Relaxed structures: RbVBr3

A uniaxial stress strained RbVBr3 along [1-100]. Positive strain is tensile. The atoms and the rest of the lattice relaxed, so that the only stress is the imposed one.

RbVBr3 (P63/mmc), -1.5% uniaxial strain along [1-100], spin-polarized, relaxed in r2SCAN (VASP):
{"group": "Cmcm", "cell": {"a": 7.492, "b": 12.717, "c": 6.462}, "sites": [["Br", "4c", 0, 0.1641, 0.75], ["Br", "8g", 0.2425, 0.0817, 0.25], ["Rb", "4c", 0, 0.3336, 0.25], ["V", "4a", 0, 0, 0]]}

RbVBr3 (P63/mmc), -1.5% uniaxial strain along [1-100], spin-polarized, relaxed in PBEsol (VASP):
{"group": "Cmcm", "cell": {"a": 7.347, "b": 12.468, "c": 6.381}, "sites": [["Br", "4c", 0, 0.1639, 0.75], ["Br", "8g", 0.2421, 0.0815, 0.25], ["Rb", "4c", 0, 0.3335, 0.25], ["V", "4a", 0, 0, 0]]}

RbVBr3 (P63/mmc), -0.75% uniaxial strain along [1-100], spin-polarized, relaxed in r2SCAN (VASP):
{"group": "Cmcm", "cell": {"a": 7.472, "b": 12.814, "c": 6.457}, "sites": [["Br", "4c", 0, 0.1632, 0.75], ["Br", "8g", 0.243, 0.0814, 0.25], ["Rb", "4c", 0, 0.3335, 0.25], ["V", "4a", 0, 0, 0]]}

RbVBr3 (P63/mmc), -0.75% uniaxial strain along [1-100], spin-polarized, relaxed in PBEsol (VASP):
{"group": "Cmcm", "cell": {"a": 7.327, "b": 12.563, "c": 6.375}, "sites": [["Br", "4c", 0, 0.163, 0.75], ["Br", "8g", 0.2426, 0.0813, 0.25], ["Rb", "4c", 0, 0.3334, 0.25], ["V", "4a", 0, 0, 0]]}

RbVBr3 (P63/mmc), +0.75% uniaxial strain along [1-100], spin-polarized, relaxed in r2SCAN (VASP):
{"group": "Cmcm", "cell": {"a": 7.437, "b": 13.008, "c": 6.446}, "sites": [["Br", "4c", 0, 0.1614, 0.25], ["Br", "8g", 0.2439, 0.0809, 0.75], ["Rb", "4c", 0, 0.3333, 0.75], ["V", "4a", 0, 0, 0]]}

RbVBr3 (P63/mmc), +0.75% uniaxial strain along [1-100], spin-polarized, relaxed in PBEsol (VASP):
{"group": "Cmcm", "cell": {"a": 7.291, "b": 12.752, "c": 6.364}, "sites": [["Br", "4c", 0, 0.1611, 0.25], ["Br", "8g", 0.2435, 0.0808, 0.75], ["Rb", "4c", 0, 0.3334, 0.75], ["V", "4a", 0, 0, 0]]}

RbVBr3 (P63/mmc), +1.5% uniaxial strain along [1-100], spin-polarized, relaxed in r2SCAN (VASP):
{"group": "Cmcm", "cell": {"a": 7.422, "b": 13.105, "c": 6.441}, "sites": [["Br", "4c", 0, 0.1605, 0.25], ["Br", "8g", 0.2442, 0.0806, 0.75], ["Rb", "4c", 0, 0.3334, 0.75], ["V", "4a", 0, 0, 0]]}

RbVBr3 (P63/mmc), +1.5% uniaxial strain along [1-100], spin-polarized, relaxed in PBEsol (VASP):
{"group": "Cmcm", "cell": {"a": 7.276, "b": 12.847, "c": 6.358}, "sites": [["Br", "4c", 0, 0.1602, 0.25], ["Br", "8g", 0.2438, 0.0805, 0.75], ["Rb", "4c", 0, 0.3336, 0.75], ["V", "4a", 0, 0, 0]]}

RbVBr3 (P63/mmc), +1.5% uniaxial strain along [1-100], other dimensions held, spin-polarized, relaxed in r2SCAN (VASP):
{"group": "Cmcm", "cell": {"a": 7.454, "b": 13.105, "c": 6.451}, "sites": [["Br", "4c", 0, 0.1604, 0.25], ["Br", "8g", 0.2434, 0.0804, 0.75], ["Rb", "4c", 0, 0.3334, 0.75], ["V", "4a", 0, 0, 0]]}

RbVBr3 (P63/mmc), +1.5% uniaxial strain along [1-100], other dimensions held, spin-polarized, relaxed in PBEsol (VASP):
{"group": "Cmcm", "cell": {"a": 7.308, "b": 12.847, "c": 6.369}, "sites": [["Br", "4c", 0, 0.1601, 0.25], ["Br", "8g", 0.2429, 0.0804, 0.75], ["Rb", "4c", 0, 0.3336, 0.75], ["V", "4a", 0, 0, 0]]}
